Relaxed structures: Cs3ReH6

In Cs3ReH6, every Cs atom was replaced by Li, Na or Rb. Each began in the structure of Cs3ReH6, and the atoms and the lattice relaxed within its symmetry.

Cs3ReH6 (Fm-3m), spin-polarized, relaxed in r2SCAN (VASP):
{"group": "Fm-3m", "cell": {"a": 9.287}, "sites": [["Cs", "4a", 0, 0, 0], ["Cs", "8c", 0.25, 0.25, 0.25], ["H", "24e", 0, 0, 0.3084], ["Re", "4b", 0, 0, 0.5]]}

Cs3ReH6 (Fm-3m), spin-polarized, relaxed in PBEsol (Quantum ESPRESSO):
{"group": "Fm-3m", "cell": {"a": 9.123}, "sites": [["Cs", "4a", 0, 0, 0], ["Cs", "8c", 0.25, 0.25, 0.25], ["H", "24e", 0, 0, 0.3053], ["Re", "4b", 0, 0, 0.5]]}

Cs3ReH6 (Fm-3m), spin-polarized, relaxed in SCAN+rVV10 (VASP):
{"group": "Fm-3m", "cell": {"a": 9.182}, "sites": [["Cs", "4a", 0, 0, 0], ["Cs", "8c", 0.25, 0.25, 0.25], ["H", "24e", 0, 0, 0.3077], ["Re", "4b", 0, 0, 0.5]]}

Li3ReH6 (Fm-3m), spin-polarized, unstable to distortion according to a learned potential, relaxed in PBEsol (Quantum ESPRESSO):
{"group": "Fm-3m", "cell": {"a": 7.033}, "sites": [["H", "24e", 0, 0, 0.253], ["Li", "4a", 0, 0, 0], ["Li", "8c", 0.25, 0.25, 0.25], ["Re", "4b", 0, 0, 0.5]]}

Li3ReH6 (Fm-3m), spin-polarized, unstable to distortion according to a learned potential, relaxed in SCAN+rVV10 (VASP):
{"group": "Fm-3m", "cell": {"a": 7.019}, "sites": [["H", "24e", 0, 0, 0.254], ["Li", "4a", 0, 0, 0], ["Li", "8c", 0.25, 0.25, 0.25], ["Re", "4b", 0, 0, 0.5]]}

Na3ReH6 (Fm-3m), spin-polarized, unstable to distortion according to a learned potential, relaxed in PBEsol (Quantum ESPRESSO):
{"group": "Fm-3m", "cell": {"a": 7.734}, "sites": [["H", "24e", 0, 0, 0.2733], ["Na", "4a", 0, 0, 0], ["Na", "8c", 0.25, 0.25, 0.25], ["Re", "4b", 0, 0, 0.5]]}

Na3ReH6 (Fm-3m), spin-polarized, unstable to distortion according to a learned potential, relaxed in SCAN+rVV10 (VASP):
{"group": "Fm-3m", "cell": {"a": 7.664}, "sites": [["H", "24e", 0, 0, 0.2727], ["Na", "4a", 0, 0, 0], ["Na", "8c", 0.25, 0.25, 0.25], ["Re", "4b", 0, 0, 0.5]]}

Rb3ReH6 (Fm-3m), spin-polarized, relaxed in r2SCAN (VASP):
{"group": "Fm-3m", "cell": {"a": 8.877}, "sites": [["H", "24e", 0, 0, 0.3], ["Rb", "4a", 0, 0, 0], ["Rb", "8c", 0.25, 0.25, 0.25], ["Re", "4b", 0, 0, 0.5]]}

Rb3ReH6 (Fm-3m), spin-polarized, relaxed in PBEsol (Quantum ESPRESSO):
{"group": "Fm-3m", "cell": {"a": 8.789}, "sites": [["H", "24e", 0, 0, 0.2983], ["Rb", "4a", 0, 0, 0], ["Rb", "8c", 0.25, 0.25, 0.25], ["Re", "4b", 0, 0, 0.5]]}

Rb3ReH6 (Fm-3m), spin-polarized, relaxed in SCAN+rVV10 (VASP):
{"group": "Fm-3m", "cell": {"a": 8.79}, "sites": [["H", "24e", 0, 0, 0.2996], ["Rb", "4a", 0, 0, 0], ["Rb", "8c", 0.25, 0.25, 0.25], ["Re", "4b", 0, 0, 0.5]]}

Rb3ReH6 (Fm-3m), held on the lattice of Cs3ReH6, spin-polarized, relaxed in r2SCAN (VASP):
{"group": "Fm-3m", "cell": {"a": 9.287}, "sites": [["H", "24e", 0, 0, 0.307], ["Rb", "4a", 0, 0, 0], ["Rb", "8c", 0.25, 0.25, 0.25], ["Re", "4b", 0, 0, 0.5]]}

Rb3ReH6 (Fm-3m), held on the lattice of Cs3ReH6, spin-polarized, relaxed in PBEsol (Quantum ESPRESSO):
{"group": "Fm-3m", "cell": {"a": 9.123}, "sites": [["H", "24e", 0, 0, 0.3041], ["Rb", "4a", 0, 0, 0], ["Rb", "8c", 0.25, 0.25, 0.25], ["Re", "4b", 0, 0, 0.5]]}

Rb3ReH6 (Fm-3m), held on the lattice of Cs3ReH6, spin-polarized, relaxed in SCAN+rVV10 (VASP):
{"group": "Fm-3m", "cell": {"a": 9.183}, "sites": [["H", "24e", 0, 0, 0.3062], ["Rb", "4a", 0, 0, 0], ["Rb", "8c", 0.25, 0.25, 0.25], ["Re", "4b", 0, 0, 0.5]]}
